Computed properties of Au4AgBi (C2/m)

This crystal was derived from Au4AgIn (C2/m) by replacing In by Sn, then replacing Sn by Bi.

Method
r2SCAN: meta-GGA DFT (VASP), gave the structure
PBEsol: plane-wave DFT (VASP), relaxed for itself

Computing times, on virtual CPUs of a shared Intel Xeon server
Method | k-points | One run
r2SCAN (VASP) | 9×9×8 | not given
r2SCAN (GPAW) | 9×9×8 | 5.7 min on 8 CPUs
PBEsol (VASP) | 9×9×8 | not given
MS1 (VASP) | 9×9×8 | not given
One run is the wall time to compute the 6-atom cell from scratch, at fixed geometry with those k-points, plus any analysis of its bands, orbitals and charges, which differs between methods.

The density of states is a broadened average over interpolated bands, and can be 20% or more from the value at the Fermi level itself.

Structure
data_Au4AgBi
_symmetry_space_group_name_H-M 'C2/m'
_symmetry_Int_Tables_number 12
_cell_length_a 4.982
_cell_length_b 10.043
_cell_length_c 4.843
_cell_angle_alpha 90
_cell_angle_beta 103.34
_cell_angle_gamma 90
loop_
_atom_site_label
_atom_site_fract_x
_atom_site_fract_y
_atom_site_fract_z
Ag1 0 0 0
Bi1 0 0.5 0.5
Au1 0 0.3174 0
Au2 0 0.1676 0.5

Properties
Method | Formation energy (eV/atom) | Volume per atom (Å³) | Density of states at E_F (states/eV per atom)
r2SCAN | 0.047 | 19.65 | 0.27
PBEsol | 0.029 | 18.92 | 0.28

It has no band gap in r2SCAN. The machine-learned potential PET-MAD-S 1.6 has no result, as it relaxes the crystal to another structure.

Stability
In r2SCAN it is unstable against its elements.